Ga3B2P5 (Imm2)

Ga3B2P5 was built from Ga3B2As5 (Imm2; itself made from GaAs by substitution) by replacing As by P.

r2SCAN: meta-GGA DFT, gave the structure
HSE06: hybrid DFT, at the r2SCAN geometry

Computing times, on virtual CPUs of a shared AMD EPYC server
Method | k-points | One run
r2SCAN | 7×7×7 | 61 s on 1 CPU
r2SCAN+rVV10 | 7×7×7 | 51 s on 1 CPU
HSE06 | 4×4×4 | 68 s on 1 CPU
revPBE0 | 4×4×4 | 78 s on 1 CPU
One run is the wall time to compute the 10-atom cell from scratch, at fixed geometry with those k-points, plus any analysis of its bands, orbitals and charges, which differs between methods.

The formation energy's elemental references include orthorhombic P. For the thermal conductivity, force constants were fitted to randomly displaced supercells, with k-meshes of their own, for the phonons' Boltzmann equation with three-phonon, four-phonon and isotope scattering. The crystal is perfect, ordered and at its 0 K volume, and conduction and scattering by electrons are left out. With r2SCAN or PBEsol, half of about 90 measured crystals came within a fifth and nine in ten within a factor of 2, not counting the softest and most anharmonic, for which no value is given. A random alloy can conduct several times less than an ordered one, and tens of times less if its masses differ widely. A learned potential lacks long-range dipole forces, and is typically 10 to 25% from DFT.

Property | r2SCAN | HSE06
Band gap (eV) | 1.00 | 1.49
Formation energy (eV/atom) | −0.346 | n/a
Volume per atom (Å³) | 16.44 | n/a
Mean lattice thermal conductivity at 300 K (W/(m K)) | 45.4 | n/a

In r2SCAN the gap is indirect; the valence edge is mainly P p. revPBE0 typically makes a semiconductor's gap 0.6 eV too wide. The hybrid revPBE0 in a DFT program disagrees on the band gap, giving 2.20 eV. PBEsol in a DFT program disagrees on the band gap, giving 0.58 eV.

At 0 K, r2SCAN finds no imaginary vibration at the zone centre.

data_Ga3B2P5
_symmetry_space_group_name_H-M 'Imm2'
_symmetry_Int_Tables_number 44
_cell_length_a 3.562
_cell_length_b 17.839
_cell_length_c 5.175
_cell_angle_alpha 90
_cell_angle_beta 90
_cell_angle_gamma 90
loop_
_atom_site_label
_atom_site_fract_x
_atom_site_fract_y
_atom_site_fract_z
B1 0 0.4057 0.0038
Ga1 0 0.1992 0.0007
Ga2 0 0 0.9997
P1 0 0.314 0.2209
P2 0 0.0996 0.2933
P3 0 0.5 0.2127